Relaxed structures: GeO2

Films of GeO2 with (0001) faces were cut to different thicknesses. Each has the bulk's composition, and bare surfaces. The in-plane lattice was held at the bulk's, and all atoms relaxed.

The (0001) surface of GeO2 (P3221), 5.7 Å film, relaxed in PBEsol (GPAW):
9
Lattice="4.9804 0 0 -2.4902 4.3131 0 0 0 17.7954" pbc="T T F"
O 0.739 4.038 6.488
Ge 1.424 2.835 7.397
O 3.15 2.534 7.527
O 0.673 1.502 8.37
Ge -1.016 1.759 8.898
O 3.343 0.168 9.426
O -1.279 2.852 10.268
Ge 1.813 0.184 10.398
O 1.114 1.379 11.307

The (0001) surface of GeO2 (P3221), 9.5 Å film, relaxed in PBEsol (GPAW):
15
Lattice="4.9804 0 0 -2.4902 4.3131 0 0 0 21.5898" pbc="T T F"
O 0.417 3.887 7.219
O 2.974 2.372 7.287
O 0.44 0.952 7.554
Ge -1.19 3.779 7.94
Ge 3.717 0.932 7.994
O -1.097 3.483 9.692
O 3.615 0.897 9.766
Ge 2.495 0 10.795
O 1.124 3.416 11.824
O 1.393 0.83 11.898
Ge 1.3 0.534 13.65
Ge 1.227 3.381 13.596
O 2.93 3.361 14.035
O 0.484 1.941 14.302
O 2.907 0.426 14.371
